Crystal record: Cr2TaNbC4 (P2/m)

The starting structure is that of TaC (Fm-3m), with 1/2 of the Ta replaced by Cr and 1/4 of the Ta replaced by Nb in one ordered arrangement.

Structure relaxed by r2SCAN in a DFT program. Relaxed separately: the hybrid HSE06 and PBEsol.

Computing times, on virtual CPUs of a shared AMD EPYC server
Method | k-points | One run
r2SCAN | 8×12×7 | 2.2 min on 1 CPU
PBEsol | 8×12×7 | 79 s on 1 CPU
r2SCAN+rVV10 | 8×12×7 | 94 s on 1 CPU
HSE06 | 7×10×6 | 54 s on 8 CPUs
PBEsol+DMFT (w2dynamics) | 12×8×8 | not given
One run is the wall time to compute the 8-atom cell from scratch, at fixed geometry with those k-points, plus any analysis of its bands, orbitals and charges, which differs between methods. DMFT's k-points and times are for primitive cells, which can have fewer atoms, and one run covers its bands and all the iterations of its loop.

r2SCAN tends to overstate a metal's moments. The formation energy's elemental references include diamond-cubic C. HSE06 tends to make a metal's bands too wide and its moments too large, so a GGA is often nearer to measurement. Bulk Cr2TaNbC4 was computed with parallel spins. At its relaxed geometry under PBEsol, the lower of two antiparallel starts ends within 15 meV per magnetic atom, so the true order is left open. That test may not hold for r2SCAN, which finds much larger moments.

{"space_group": "P2/m (No. 10)", "abc_angstrom": [5.168, 3.117, 5.398], "angles": [90, 110.35, 90], "sites": [["C", "2m", 0.7376, 0, 0.2446], ["C", "2n", 0.2613, 0.5, 0.2525], ["Cr", "1e", 0.5, 0.5, 0], ["Cr", "1g", 0.5, 0, 0.5], ["Nb", "1f", 0, 0.5, 0.5], ["Ta", "1a", 0, 0, 0]]}

Method | Formation energy (eV/atom) | Spin moment per atom (μB) | Volume per atom (Å³) | Bulk modulus (GPa)
r2SCAN | −0.336 | 0.57 | 10.19 | 264
HSE06 | −0.265 | 0.66 | 10.20 | 269
PBEsol | −0.237 | 0.38 | 9.74 | 290

It has no band gap in r2SCAN. It has none in HSE06 either. Dynamical mean-field theory (PBEsol+DMFT in w2dynamics; U = 4.5 eV and J = 0.7 eV on Cr d; U = 3 eV and J = 0.48 eV on Nb d) describes the paramagnet at 600 K. Such results depend on U and J. The paramagnet is a metal whose quasiparticles are damped, so its mass enhancement is rough. It has a mass enhancement of 3.0 and unscreened d moments of up to 1.4 μB.

At 0 K, PBEsol finds no imaginary vibration at the zone centre, though the machine-learned potential MACE-MPA-0 finds it unstable, with imaginary vibration at the zone centre (down to 100i cm⁻¹).